Relaxed structures: HfTi3Si8

In HfTi3Si8, every Ti atom was replaced by V or Zr. Each began in the structure of HfTi3Si8, and the atoms and the lattice relaxed within its symmetry.

HfV3Si8 (Amm2), relaxed in r2SCAN (VASP):
{"group": "Amm2", "cell": {"a": 7.076, "b": 3.473, "c": 13.447}, "sites": [["Hf", "2b", 0.5, 0, 0.1045], ["Si", "2a", 0, 0, 0.4297], ["Si", "2a", 0, 0, 0.751], ["Si", "2b", 0.5, 0, 0.4378], ["Si", "2b", 0.5, 0, 0.7614], ["Si", "4c", 0.2344, 0, 0.5539], ["Si", "4c", 0.2461, 0, 0.2538], ["V", "2a", 0, 0, 0.1123], ["V", "4c", 0.2417, 0, 0.894]]}

HfV3Si8 (Amm2), relaxed in PBE (CP2K):
{"group": "Amm2", "cell": {"a": 7.1, "b": 3.501, "c": 13.551}, "sites": [["Hf", "2b", 0.5, 0, 0.1045], ["Si", "2a", 0, 0, 0.4294], ["Si", "2a", 0, 0, 0.7509], ["Si", "2b", 0.5, 0, 0.4371], ["Si", "2b", 0.5, 0, 0.7608], ["Si", "4c", 0.2343, 0, 0.5545], ["Si", "4c", 0.2462, 0, 0.2539], ["V", "2a", 0, 0, 0.1126], ["V", "4c", 0.2426, 0, 0.8939]]}

HfZr3Si8 (Amm2), relaxed in r2SCAN (VASP):
{"group": "Amm2", "cell": {"a": 7.321, "b": 3.68, "c": 14.792}, "sites": [["Hf", "2b", 0.5, 0, 0.1059], ["Si", "2a", 0, 0, 0.4488], ["Si", "2a", 0, 0, 0.7494], ["Si", "2b", 0.5, 0, 0.4491], ["Si", "2b", 0.5, 0, 0.7484], ["Si", "4c", 0.2509, 0, 0.2496], ["Si", "4c", 0.2511, 0, 0.5528], ["Zr", "2a", 0, 0, 0.1057], ["Zr", "4c", 0.2502, 0, 0.894]]}

HfV3Si8 (Amm2), held on the lattice of HfTi3Si8, relaxed in PBEsol (GPAW):
{"group": "Amm2", "cell": {"a": 7.16, "b": 3.562, "c": 13.646}, "sites": [["Hf", "2b", 0.5, 0, 0.1043], ["Si", "2a", 0, 0, 0.4284], ["Si", "2a", 0, 0, 0.7505], ["Si", "2b", 0.5, 0, 0.4375], ["Si", "2b", 0.5, 0, 0.7609], ["Si", "4c", 0.2339, 0, 0.5546], ["Si", "4c", 0.2458, 0, 0.2544], ["V", "2a", 0, 0, 0.1129], ["V", "4c", 0.2412, 0, 0.8938]]}

HfV3Si8 (Amm2), held on the lattice of HfTi3Si8, relaxed in r2SCAN (VASP):
{"group": "Amm2", "cell": {"a": 7.166, "b": 3.566, "c": 13.83}, "sites": [["Hf", "2b", 0.5, 0, 0.1048], ["Si", "2a", 0, 0, 0.4294], ["Si", "2a", 0, 0, 0.7524], ["Si", "2b", 0.5, 0, 0.4406], ["Si", "2b", 0.5, 0, 0.7588], ["Si", "4c", 0.2327, 0, 0.553], ["Si", "4c", 0.2461, 0, 0.2542], ["V", "2a", 0, 0, 0.1169], ["V", "4c", 0.2477, 0, 0.8914]]}

HfV3Si8 (Amm2), held on the lattice of HfTi3Si8, relaxed in PBE (CP2K):
{"group": "Amm2", "cell": {"a": 7.186, "b": 3.587, "c": 13.901}, "sites": [["Hf", "2b", 0.5, 0, 0.1051], ["Si", "2a", 0, 0, 0.4294], ["Si", "2a", 0, 0, 0.7515], ["Si", "2b", 0.5, 0, 0.439], ["Si", "2b", 0.5, 0, 0.7591], ["Si", "4c", 0.2334, 0, 0.5539], ["Si", "4c", 0.2462, 0, 0.2543], ["V", "2a", 0, 0, 0.1157], ["V", "4c", 0.2458, 0, 0.8918]]}
